Relaxed structures: HCoO2

In HCoO2, a fraction x of the Co atoms was replaced by Al. Every composition used one cell of 8 atoms with 2 of these sites, and the atoms and the lattice relaxed.

HCoO2 (Cmc21), relaxed in r2SCAN+rVV10 (our DFT code):
{"group": "Cmc2_1", "cell": {"a": 2.83, "b": 11.738, "c": 3.76}, "sites": [["Co", "4a", 0, 0.1817, 0.5076], ["H", "4a", 0, 0.4779, 0.2068], ["O", "4a", 0, 0.2099, 0.0051], ["O", "4a", 0, 0.4247, 0.9983]]}

HCoO2 (Cmc21), relaxed in rVV10 (our DFT code):
{"group": "Cmc2_1", "cell": {"a": 2.894, "b": 11.952, "c": 3.817}, "sites": [["Co", "4a", 0, 0.1806, 0.5088], ["H", "4a", 0, 0.4779, 0.2058], ["O", "4a", 0, 0.212, 0.0052], ["O", "4a", 0, 0.4253, 0.998]]}

HCoO2 (Cmc21), relaxed in optPBE-vdW (VASP):
{"group": "Cmc2_1", "cell": {"a": 2.882, "b": 11.992, "c": 3.81}, "sites": [["Co", "4a", 0, 0.1812, 0.5085], ["H", "4a", 0, 0.4766, 0.2064], ["O", "4a", 0, 0.212, 0.0047], ["O", "4a", 0, 0.4244, 0.9982]]}

HCoO2 (Cmc21), relaxed in vdW-DF-cx (SIESTA):
{"group": "Cmc2_1", "cell": {"a": 2.841, "b": 11.542, "c": 3.772}, "sites": [["Co", "4a", 0, 0.1792, 0.5035], ["H", "4a", 0, 0.4869, 0.2174], ["O", "4a", 0, 0.2106, 0.0002], ["O", "4a", 0, 0.4294, 0.9968]]}

H2AlCoO4 (Cm), relaxed in rVV10 (our DFT code):
{"group": "Cm", "cell": {"a": 12.012, "b": 2.889, "c": 3.81, "beta": 90.28}, "sites": [["Al", "2a", 0.1822, 0, 0.491], ["Co", "2a", 0.32, 0.5, 0.9921], ["H", "2a", 0.0191, 0.5, 0.3027], ["H", "2a", 0.4758, 0, 0.7963], ["O", "2a", 0.0786, 0.5, 0.492], ["O", "2a", 0.2104, 0, 0.9912], ["O", "2a", 0.2885, 0.5, 0.4941], ["O", "2a", 0.4254, 0, 0.0051]]}

H2AlCoO4 (Cm), relaxed in optPBE-vdW (VASP):
{"group": "Cm", "cell": {"a": 12.057, "b": 2.881, "c": 3.806, "beta": 90.36}, "sites": [["Al", "2a", 0.1829, 0, 0.491], ["Co", "2a", 0.3195, 0.5, 0.9926], ["H", "2a", 0.02, 0.5, 0.3029], ["H", "2a", 0.4743, 0, 0.7958], ["O", "2a", 0.0795, 0.5, 0.4911], ["O", "2a", 0.2106, 0, 0.9913], ["O", "2a", 0.2885, 0.5, 0.4945], ["O", "2a", 0.4245, 0, 0.0052]]}

H2AlCoO4 (Cm), relaxed in vdW-DF-cx (SIESTA):
{"group": "Cm", "cell": {"a": 11.559, "b": 2.854, "c": 3.786, "beta": 90.11}, "sites": [["Al", "2a", 0.319, 0.5, 0.5041], ["Co", "2a", 0.1783, 0, 0.0036], ["H", "2a", 0.0159, 0.5, 0.2144], ["H", "2a", 0.4889, 0, 0.7107], ["O", "2a", 0.0708, 0.5, 0.995], ["O", "2a", 0.2083, 0, 0.502], ["O", "2a", 0.2916, 0.5, 0.0037], ["O", "2a", 0.4273, 0, 0.5021]]}

HAlO2 (Cmc21), relaxed in r2SCAN+rVV10 (our DFT code):
{"group": "Cmc2_1", "cell": {"a": 2.86, "b": 11.985, "c": 3.695}, "sites": [["Al", "4a", 0, 0.1811, 0.9918], ["H", "4a", 0, 0.4791, 0.3033], ["O", "4a", 0, 0.2089, 0.4913], ["O", "4a", 0, 0.4214, 0.4958]]}

HAlO2 (Cmc21), relaxed in rVV10 (our DFT code):
{"group": "Cmc2_1", "cell": {"a": 2.906, "b": 12.17, "c": 3.732}, "sites": [["Al", "4a", 0, 0.1805, 0.5083], ["H", "4a", 0, 0.4787, 0.1968], ["O", "4a", 0, 0.2094, 0.0089], ["O", "4a", 0, 0.4214, 0.0038]]}

HAlO2 (Cmc21), relaxed in optPBE-vdW (VASP):
{"group": "Cmc2_1", "cell": {"a": 2.9, "b": 12.201, "c": 3.735}, "sites": [["Al", "4a", 0, 0.1811, 0.5083], ["H", "4a", 0, 0.478, 0.1963], ["O", "4a", 0, 0.2096, 0.0089], ["O", "4a", 0, 0.4208, 0.0043]]}
